Relaxed structures: V3Mo5N8

One point defect at a time was put into V3Mo5N8: Mo vacancy (site 2 of 3); V-on-Mo antisite (site 2 of 3); Mo vacancy (site 3 of 3). The perfect cell has 32 atoms. Its lattice was held, and the atoms relaxed.

V3Mo5N8 (P-3m1), relaxed in r2SCAN:
{"group": "P-3m1", "cell": {"a": 5.627, "c": 5.519}, "sites": [["Mo", "1a", 0, 0, 0], ["Mo", "1b", 0, 0, 0.5], ["Mo", "3f", 0, 0.5, 0.5], ["N", "2d", "1/3", "2/3", 0.7666], ["N", "6i", 0.1695, 0.339, 0.2391], ["V", "3e", 0, 0.5, 0]]}

V3Mo5N8 (P-3m1), relaxed in PBEsol:
{"group": "P-3m1", "cell": {"a": 5.586, "c": 5.499}, "sites": [["Mo", "1a", 0, 0, 0], ["Mo", "1b", 0, 0, 0.5], ["Mo", "3f", 0, 0.5, 0.5], ["N", "2d", "1/3", "2/3", 0.7647], ["N", "6i", 0.1694, 0.3388, 0.2404], ["V", "3e", 0, 0.5, 0]]}

V3Mo5N8 (P-3m1), relaxed in r2SCAN+SOC:
{"group": "P-3m1", "cell": {"a": 5.628, "c": 5.519}, "sites": [["Mo", "1a", 0, 0, 0], ["Mo", "1b", 0, 0, 0.5], ["Mo", "3f", 0, 0.5, 0.5], ["N", "2d", "1/3", "2/3", 0.7666], ["N", "6i", 0.1695, 0.339, 0.2391], ["V", "3e", 0, 0.5, 0]]}

A neutral Mo vacancy (site 2 of 3) in V3Mo5N8 (P-3m1), 32-atom cell, relaxed in r2SCAN:
{"group": "P-3m1", "cell": {"a": 5.627, "c": 11.039}, "sites": [["Mo", "1a", 0, 0, 0], ["Mo", "2c", 0, 0, 0.2596], ["Mo", "3e", 0, 0.5, 0], ["Mo", "3f", 0, 0.5, 0.5], ["N", "2d", "1/3", "2/3", 0.3669], ["N", "2d", "1/3", "2/3", 0.8675], ["N", "6i", 0.1687, 0.3375, 0.1317], ["N", "6i", 0.1711, 0.3422, 0.6292], ["V", "6i", 0.0026, 0.5013, 0.7485]]}

A neutral Mo vacancy (site 2 of 3) in V3Mo5N8 (P-3m1), 32-atom cell, relaxed in PBEsol:
{"group": "P-3m1", "cell": {"a": 5.586, "c": 10.998}, "sites": [["Mo", "1b", 0, 0, 0.5], ["Mo", "2c", 0, 0, 0.241], ["Mo", "3e", 0, 0.5, 0], ["Mo", "3f", 0, 0.5, 0.5], ["N", "2d", "1/3", "2/3", 0.132], ["N", "2d", "1/3", "2/3", 0.6316], ["N", "6i", 0.1687, 0.3375, 0.3692], ["N", "6i", 0.1709, 0.3418, 0.8713], ["V", "6i", 0.0025, 0.5012, 0.7515]]}

A neutral Mo vacancy (site 2 of 3) in V3Mo5N8 (P-3m1), 32-atom cell, relaxed in r2SCAN+SOC:
{"group": "P-3m1", "cell": {"a": 5.628, "c": 11.039}, "sites": [["Mo", "1a", 0, 0, 0], ["Mo", "2c", 0, 0, 0.2596], ["Mo", "3e", 0, 0.5, 0], ["Mo", "3f", 0, 0.5, 0.5], ["N", "2d", "1/3", "2/3", 0.3669], ["N", "2d", "1/3", "2/3", 0.8675], ["N", "6i", 0.1687, 0.3375, 0.1317], ["N", "6i", 0.1711, 0.3422, 0.6292], ["V", "6i", 0.0026, 0.5013, 0.7485]]}

A neutral V-on-Mo antisite (site 2 of 3) in V3Mo5N8 (P-3m1), 32-atom cell, relaxed in r2SCAN:
{"group": "P-3m1", "cell": {"a": 5.627, "c": 11.039}, "sites": [["Mo", "1a", 0, 0, 0], ["Mo", "2c", 0, 0, 0.2525], ["Mo", "3e", 0, 0.5, 0], ["Mo", "3f", 0, 0.5, 0.5], ["N", "2d", "1/3", "2/3", 0.3673], ["N", "2d", "1/3", "2/3", 0.8663], ["N", "6i", 0.1671, 0.3342, 0.6272], ["N", "6i", 0.1694, 0.3387, 0.1312], ["V", "1b", 0, 0, 0.5], ["V", "6i", 0.0005, 0.5002, 0.7493]]}

A neutral V-on-Mo antisite (site 2 of 3) in V3Mo5N8 (P-3m1), 32-atom cell, relaxed in PBEsol:
{"group": "P-3m1", "cell": {"a": 5.586, "c": 10.998}, "sites": [["Mo", "1b", 0, 0, 0.5], ["Mo", "2c", 0, 0, 0.2476], ["Mo", "3e", 0, 0.5, 0], ["Mo", "3f", 0, 0.5, 0.5], ["N", "2d", "1/3", "2/3", 0.1318], ["N", "2d", "1/3", "2/3", 0.6328], ["N", "6i", 0.1671, 0.3341, 0.8732], ["N", "6i", 0.1693, 0.3386, 0.3695], ["V", "1a", 0, 0, 0], ["V", "6i", 0.0005, 0.5002, 0.7506]]}

A neutral V-on-Mo antisite (site 2 of 3) in V3Mo5N8 (P-3m1), 32-atom cell, relaxed in r2SCAN+SOC:
{"group": "P-3m1", "cell": {"a": 5.628, "c": 11.039}, "sites": [["Mo", "1a", 0, 0, 0], ["Mo", "2c", 0, 0, 0.2525], ["Mo", "3e", 0, 0.5, 0], ["Mo", "3f", 0, 0.5, 0.5], ["N", "2d", "1/3", "2/3", 0.3673], ["N", "2d", "1/3", "2/3", 0.8663], ["N", "6i", 0.1671, 0.3342, 0.6272], ["N", "6i", 0.1694, 0.3387, 0.1312], ["V", "1b", 0, 0, 0.5], ["V", "6i", 0.0005, 0.5003, 0.7493]]}

A neutral Mo vacancy (site 3 of 3) in V3Mo5N8 (P-3m1), 32-atom cell, relaxed in r2SCAN:
{"group": "P-3m1", "cell": {"a": 5.627, "c": 11.039}, "sites": [["Mo", "1a", 0, 0, 0], ["Mo", "2c", 0, 0, 0.2654], ["Mo", "6i", 0.0031, 0.5015, 0.748], ["N", "2d", "1/3", "2/3", 0.1175], ["N", "2d", "1/3", "2/3", 0.6156], ["N", "6i", 0.1691, 0.3383, 0.881], ["N", "6i", 0.1701, 0.3401, 0.3807], ["V", "3e", 0, 0.5, 0], ["V", "3f", 0, 0.5, 0.5]]}

A neutral Mo vacancy (site 3 of 3) in V3Mo5N8 (P-3m1), 32-atom cell, relaxed in PBEsol:
{"group": "P-3m1", "cell": {"a": 5.586, "c": 10.998}, "sites": [["Mo", "1b", 0, 0, 0.5], ["Mo", "2c", 0, 0, 0.2361], ["Mo", "6i", 0.001, 0.5005, 0.752], ["N", "2d", "1/3", "2/3", 0.3819], ["N", "2d", "1/3", "2/3", 0.8833], ["N", "6i", 0.1691, 0.3383, 0.6201], ["N", "6i", 0.1697, 0.3394, 0.1194], ["V", "3e", 0, 0.5, 0], ["V", "3f", 0, 0.5, 0.5]]}

A neutral Mo vacancy (site 3 of 3) in V3Mo5N8 (P-3m1), 32-atom cell, relaxed in r2SCAN+SOC:
{"group": "P-3m1", "cell": {"a": 5.628, "c": 11.039}, "sites": [["Mo", "1a", 0, 0, 0], ["Mo", "2c", 0, 0, 0.2654], ["Mo", "6i", 0.0032, 0.5016, 0.748], ["N", "2d", "1/3", "2/3", 0.1176], ["N", "2d", "1/3", "2/3", 0.6156], ["N", "6i", 0.1691, 0.3382, 0.881], ["N", "6i", 0.17, 0.3401, 0.3807], ["V", "3e", 0, 0.5, 0], ["V", "3f", 0, 0.5, 0.5]]}
